Relaxed structures: YbPtGe

Films of YbPtGe with (001) faces were cut to different thicknesses. Each has the bulk's composition, and bare surfaces. The in-plane lattice was held at the bulk's, and all atoms relaxed.

The (001) surface of YbPtGe (Pnma), 3.7 Å film, relaxed in r2SCAN:
6
Lattice="7.0218 0 0 0 4.3693 0 0 0 15.9971" pbc="T T F"
Yb 4.093 3.277 6.781
Ge 1.042 1.092 6.852
Pt 5.79 1.092 7.943
Pt 1.232 3.277 8.054
Ge 5.98 3.277 9.146
Yb 2.928 1.092 9.216

The (001) surface of YbPtGe (Pnma), 3.7 Å film, relaxed in PBEsol:
6
Lattice="6.9128 0 0 0 4.3525 0 0 0 15.9971" pbc="T T F"
Ge 1.054 1.088 6.827
Yb 4.03 3.264 6.8
Pt 5.724 1.088 7.959
Pt 1.189 3.264 8.038
Yb 2.883 1.088 9.197
Ge 5.859 3.264 9.17

The (001) surface of YbPtGe (Pnma), 7.4 Å film, relaxed in r2SCAN:
12
Lattice="7.0218 0 0 0 4.3693 0 0 0 19.7198" pbc="T T F"
Yb 3.502 3.277 6.594
Ge 1.201 1.092 7.319
Pt 5.634 1.092 7.444
Ge 5.767 3.277 8.59
Pt 1.435 3.277 8.685
Yb 3.526 1.092 9.426
Yb 0.015 1.092 10.294
Pt 4.946 3.277 11.034
Ge 2.256 3.277 11.13
Pt 2.123 1.092 12.276
Ge 4.712 1.092 12.401
Yb 7.013 3.277 13.126

The (001) surface of YbPtGe (Pnma), 7.4 Å film, relaxed in PBEsol:
12
Lattice="6.9128 0 0 0 4.3525 0 0 0 19.7198" pbc="T T F"
Yb 3.441 3.264 6.613
Ge 1.158 1.088 7.334
Pt 5.5 1.088 7.41
Ge 5.721 3.264 8.568
Pt 1.435 3.264 8.717
Yb 3.484 1.088 9.42
Yb 0.028 1.088 10.299
Pt 4.891 3.264 11.003
Ge 2.264 3.264 11.152
Pt 2.044 1.088 12.31
Ge 4.614 1.088 12.386
Yb 6.898 3.264 13.106

The (001) surface of YbPtGe (Pnma), 11.2 Å film, relaxed in r2SCAN:
18
Lattice="7.0218 0 0 0 4.3693 0 0 0 23.4426" pbc="T T F"
Yb 3.49 3.277 6.616
Ge 1.186 1.092 7.328
Pt 5.597 1.092 7.481
Pt 1.395 3.277 8.628
Ge 5.734 3.277 8.599
Yb 3.507 1.092 9.497
Yb 0.029 1.092 10.273
Pt 4.938 3.277 11.026
Ge 2.183 3.277 11.069
Pt 2.084 1.092 12.417
Ge 4.839 1.092 12.373
Yb 6.993 3.277 13.169
Yb 3.515 3.277 13.945
Ge 1.288 1.092 14.844
Pt 5.627 1.092 14.814
Pt 1.425 3.277 15.962
Ge 5.836 3.277 16.115
Yb 3.532 1.092 16.826

The (001) surface of YbPtGe (Pnma), 11.2 Å film, relaxed in PBEsol:
18
Lattice="6.9128 0 0 0 4.3525 0 0 0 23.4426" pbc="T T F"
Yb 3.461 3.264 6.634
Ge 1.152 1.088 7.329
Pt 5.491 1.088 7.473
Pt 1.396 3.264 8.649
Ge 5.673 3.264 8.613
Yb 3.453 1.088 9.49
Yb 0.038 1.088 10.283
Pt 4.859 3.264 11.021
Ge 2.161 3.264 11.089
Pt 2.053 1.088 12.422
Ge 4.752 1.088 12.354
Yb 6.874 3.264 13.159
Yb 3.459 3.264 13.953
Ge 1.24 1.088 14.83
Pt 5.517 1.088 14.793
Pt 1.421 3.264 15.97
Ge 5.761 3.264 16.114
Yb 3.452 1.088 16.809

The (001) surface of YbPtGe (Pnma), 14.9 Å film, relaxed in r2SCAN:
24
Lattice="7.0218 0 0 0 4.3693 0 0 0 27.1653" pbc="T T F"
Yb 3.502 3.277 6.607
Ge 1.203 1.092 7.324
Pt 5.612 1.092 7.464
Pt 1.405 3.277 8.621
Ge 5.752 3.277 8.584
Yb 3.528 1.092 9.484
Yb 0.034 1.092 10.27
Pt 4.959 3.277 11.028
Ge 2.188 3.277 11.06
Pt 2.111 1.092 12.375
Ge 4.838 1.092 12.36
Yb 6.998 3.277 13.234
Yb 3.487 3.277 13.931
Ge 1.328 1.092 14.805
Pt 5.622 1.092 14.79
Pt 1.448 3.277 16.137
Ge 5.699 3.277 16.106
Yb 3.545 1.092 16.895
Yb 0.017 1.092 17.681
Pt 4.916 3.277 18.544
Ge 2.241 3.277 18.581
Pt 2.101 1.092 19.701
Ge 4.714 1.092 19.841
Yb 7.013 3.277 20.558

The (001) surface of YbPtGe (Pnma), 14.9 Å film, relaxed in PBEsol:
24
Lattice="6.9128 0 0 0 4.3525 0 0 0 27.1653" pbc="T T F"
Yb 3.461 3.264 6.639
Ge 1.165 1.088 7.338
Pt 5.504 1.088 7.471
Ge 5.682 3.264 8.608
Pt 1.398 3.264 8.653
Yb 3.47 1.088 9.49
Yb 0.039 1.088 10.287
Pt 4.875 3.264 11.032
Ge 2.167 3.264 11.084
Pt 2.074 1.088 12.391
Ge 4.755 1.088 12.355
Yb 6.886 3.264 13.224
Yb 3.43 3.264 13.941
Ge 1.298 1.088 14.811
Pt 5.531 1.088 14.774
Pt 1.419 3.264 16.133
Ge 5.623 3.264 16.081
Yb 3.496 1.088 16.878
Yb 0.014 1.088 17.675
Pt 4.854 3.264 18.512
Ge 2.226 3.264 18.557
Pt 2.047 1.088 19.695
Ge 4.621 1.088 19.827
Yb 0.005 3.264 20.527
